Ag2MnV3O8 (P31c)

The starting structure is that of Li2MnV3O8 (P31c), with Li replaced by Ag.

VASP relaxed the atoms and the lattice in PBE+U, with PBE PAW potentials (O, V_pv, Mn_pv, Ag), a 520 eV cutoff, Gaussian smearing of 0.05 eV, U = 3.25 eV on V d, U = 3.9 eV on Mn d and 4×4×2 k-points along the computed cell's own vectors. r2SCAN was run once at that geometry, with no U, from the same starting spins. The spins are collinear and spin–orbit coupling is left out, so no moment has an orbital part. An atom's moment is the part within a sphere round it, so the atoms' moments needn't add up to the cell's. In a test, such moments on V to Ni lay typically 0.2 to 0.4 μB from measured ordered moments. In a test, a search of spin orders like the one below ended with antiparallel spins for three in four known antiferromagnets, and with parallel ones for seven in eight ferromagnets.

Computing times, on virtual CPUs of a shared Intel Xeon server
Method | k-points | Work | Runs | Total CPU time
PBE+U (VASP) | 4×4×2 | 1 cell of 28 atoms, relaxed | 12 | 7.6 h
r2SCAN (VASP) | 4×4×2 | 1 cell of 28 atoms, fixed geometry | 1 | 81 min
A total includes any relaxation, mostly from another method's geometry, and further runs for band edges, spin states, other properties or references, whose cells and meshes can differ.

The PBE+U formation energy is against the pure elements, each relaxed by the same method but with no U on V or Mn. It includes the fitted corrections of Wang et al. (2021) that the Materials Project uses: −0.687 eV for each O, −1.700 eV for each V and −1.668 eV for each Mn. In a test on known compounds, such values lay typically 0.05 eV per atom from measured enthalpies, and over 0.18 in one case of ten. It doesn't show whether the crystal is stable against other compounds.

The crystal is trigonal, P31c (No. 159), with a = 6.020 Å, c = 11.757 Å. These and the sites are of the conventional cell, and the computed one has 28 atoms.

Element | Site | Position | Spin moment in PBE+U (μB) | Spin moment in r2SCAN (μB)
O | 6c | 0.3058, 0.1387, 0.1205 | −0.02 | 0.00
O | 6c | 0.0289, 0.5268, 0.2964 | −0.06 | −0.07
O | 2b | 1/3, 2/3, 0.1160 | 0.00 | 0.01
O | 2a | 0, 0, 0.2928 | −0.01 | 0.01
V | 6c | 0.1862, 0.3408, 0.2127 | 1.10 | 1.09
Mn | 2b | 2/3, 1/3, 0.0640 | 4.54 | 4.40
Ag | 2b | 2/3, 1/3, 0.4214 | 0.00 | 0.00
Ag | 2a | 0, 0, 0.4710 | 0.01 | 0.01

Net spin moment of the 28-atom cell: PBE+U gives 16.00 μB, r2SCAN gives 16.00 μB
Formation energy: PBE+U gives −1.874 eV/atom
Volume: PBE+U gives 13.18 Å³ per atom

In PBE+U the state given has parallel spins, and a gap at the computed k-points. Its spins started with sizes of 3 μB on V and 5 μB on Mn. The crystal was first relaxed from a start with parallel spins, and two other patterns of signs were then tried at that geometry. The first state is the one given. The nearest other had antiparallel spins that don't cancel, with a net moment of 8.00 μB for this cell, and lay 7 meV per atom of Mn or V above it. So small a difference leaves the true order open. The relaxation kept the symmetry of the atoms and their starting spins. Any distortions of under 0.02 Å were then averaged out.